Relaxed structures: InGaAl2N4

Shear strain was applied to InGaAl2N4 between [001] and [010]. The strain is the decrease of the right angle between them, in hundredths of a radian. Indices refer to the conventional cell of the ordered crystal (Pm). Only the atoms relaxed in the strained cells.

InGaAl2N4 (Pm), +1.5% shear strain between [001] and [010], relaxed in PBE (VASP):
8
Lattice="-0.0168 -0.0001 -5.2657 0.0243 3.2458 0 5.6871 0.0427 0" pbc="T T T"
N 4.791 1.65 -4.808
N 1.842 3.256 -4.568
Al 1.88 0.017 -2.62
In 4.778 1.647 -2.637
N 3.61 0.031 -1.954
N 1.122 1.644 -1.927
Ga 3.74 0.029 -0.019
Al 0.999 1.634 -0.003

InGaAl2N4 (Pm), +3% shear strain between [001] and [010], relaxed in PBE (VASP):
8
Lattice="-0.0168 -0.0003 -5.2657 0.0487 3.2458 0 5.6871 0.0853 0" pbc="T T T"
N 4.804 1.677 -4.808
N 1.867 3.266 -4.567
Al 1.88 0.033 -2.62
In 4.79 1.671 -2.637
N 3.61 0.062 -1.954
N 1.133 1.666 -1.927
Ga 3.74 0.057 -0.019
Al 1.011 1.645 -0.003

InGaAl2N4 (Pm), +4.5% shear strain between [001] and [010], relaxed in PBE (VASP):
8
Lattice="-0.0168 -0.0004 -5.2657 0.073 3.2458 0 5.6871 0.128 0" pbc="T T T"
N 4.817 1.704 -4.808
N 1.892 3.275 -4.567
Al 1.88 0.05 -2.62
In 4.802 1.695 -2.637
N 3.61 0.094 -1.954
N 1.144 1.687 -1.927
Ga 3.74 0.086 -0.019
Al 1.024 1.656 -0.003
